Hexagonal YCo2NiSn2 from first principles

The starting structure is that of YNi3Sn2 (P-62m), with the Ni on one of its sites replaced by Co.

VASP relaxed the atoms and the lattice in PBE, with PBE PAW potentials (Co, Ni_pv, Y_sv, Sn_d), a 520 eV cutoff, Gaussian smearing of 0.1 eV and 3×3×6 k-points along the computed cell's own vectors. The spins are collinear and spin–orbit coupling is left out, so no moment has an orbital part. An atom's moment is the part within a sphere round it, so the atoms' moments needn't add up to the cell's. In a test, a search of spin orders like the one below ended with antiparallel spins for three in four known antiferromagnets, and with parallel ones for seven in eight ferromagnets.

Computing times, on virtual CPUs of a shared server
Method | k-points | Work | Runs | Total CPU time
PBE (VASP) | 3×3×6 | 1 cell of 18 atoms, relaxed | 4 | 2.8 h
A total includes any relaxation, mostly from another method's geometry, and further runs for band edges, spin states, other properties or references, whose cells and meshes can differ.

The PBE formation energy is against the pure elements, each relaxed by the same method, and has no fitted corrections. In a test on known compounds, such values lay typically 0.05 eV per atom from measured enthalpies, and over 0.18 in one case of ten. It doesn't show whether the crystal is stable against other compounds.

Net spin moment of the 18-atom cell: PBE gives 2.90 μB
Formation energy: PBE gives −0.299 eV/atom
Volume: PBE gives 17.37 Å³ per atom

In PBE the state given has parallel spins, and no gap or one of under 0.1 eV. Its spins started with sizes of 2.5 μB on Co and 1.5 μB on Ni. The crystal was first relaxed from a start with parallel spins, and two other patterns of signs were then tried at that geometry. The first state is the one given. The nearest other had no atom with a moment of 0.1 μB or more, with a net moment of 0.00 μB for this cell, and lay 6 meV per atom of Co above it. So small a difference leaves the true order open. The relaxation kept the symmetry of the atoms and their starting spins. Any distortions of under 0.02 Å were then averaged out.

The crystal is hexagonal, P-62m (No. 189), with a = 9.196 Å, c = 4.268 Å. These and the sites are of the conventional cell, and the computed one has 18 atoms.

Element | Site | Position | Spin moment in PBE (μB)
Co | 6j | 0.1724, 0.3629, 0 | 0.45
Ni | 3g | 0, 0.6986, 1/2 | 0.07
Y | 2d | 1/3, 2/3, 1/2 | 0.00
Y | 1a | 0, 0, 0 | −0.04
Sn | 3g | 0, 0.2569, 1/2 | 0.00
Sn | 3f | 0, 0.5166, 0 | −0.01